Crystal record: Gd2Au2GaSb (P-6m2)

Gd2Au2GaSb was built from Nd2Au2GaBi (P-6m2; itself made from SmAuPb by substitution) by replacing Nd by Gd, then replacing Bi by Sb.

PBEsol: plane-wave DFT (our DFT code), gave the structure
PBE+U: plane-wave DFT (VASP; U = 6 eV on Gd f), at the PBEsol geometry
SevenNet-0: machine-learned potential, relaxed for itself

Computing times, on virtual CPUs of a shared Intel Xeon (Granite Rapids) server
Method | k-points | One run
PBEsol (our DFT code) | 10×10×6 | 2.4 min on 4 CPUs
PBE+U (VASP) | 10×10×6 | not given
r2SCAN (our DFT code) | 10×10×6 | 4.2 min on 2 CPUs
SevenNet-0 | n/a | under 1 s on 1 CPU
One run is the wall time to compute the 6-atom cell from scratch, at fixed geometry with those k-points, plus any analysis of its bands, orbitals and charges, which differs between methods.

A machine-learned potential finds that this structure, once disturbed, distorts and gains at least 56 meV per atom. PBEsol: Without U the 4f levels lie too near the Fermi level. PBE+U: An open 4f shell can settle in one of several states. Bulk Gd2Au2GaSb was computed with parallel spins. At its relaxed geometry under PBEsol, the lower of two antiparallel starts ends within 15 meV per magnetic atom, so the true order is left open.

Formation energy (eV/atom): PBEsol gives −0.806, SevenNet-0 gives −0.840
Spin moment per atom (μB): PBEsol gives 2.36, PBE+U gives 2.42
Volume per atom (Å³): PBEsol gives 22.38, SevenNet-0 gives 23.35
Bulk modulus (GPa): SevenNet-0 gives 73

It has no band gap in PBEsol, and the states at the Fermi level are mainly Gd d and Gd f.

At 0 K, SevenNet-0 finds it unstable, with imaginary vibration at the zone centre (down to 56i cm⁻¹).

data_Gd2Au2GaSb
_symmetry_space_group_name_H-M 'P-6m2'
_symmetry_Int_Tables_number 187
_cell_length_a 4.532
_cell_length_b 4.532
_cell_length_c 7.551
_cell_angle_alpha 90
_cell_angle_beta 90
_cell_angle_gamma 120
loop_
_atom_site_label
_atom_site_fract_x
_atom_site_fract_y
_atom_site_fract_z
Ga1 0.6667 0.3333 0.5
Gd1 0 0 0.2691
Au1 0.6667 0.3333 0
Au2 0.3333 0.6667 0.5
Sb1 0.3333 0.6667 0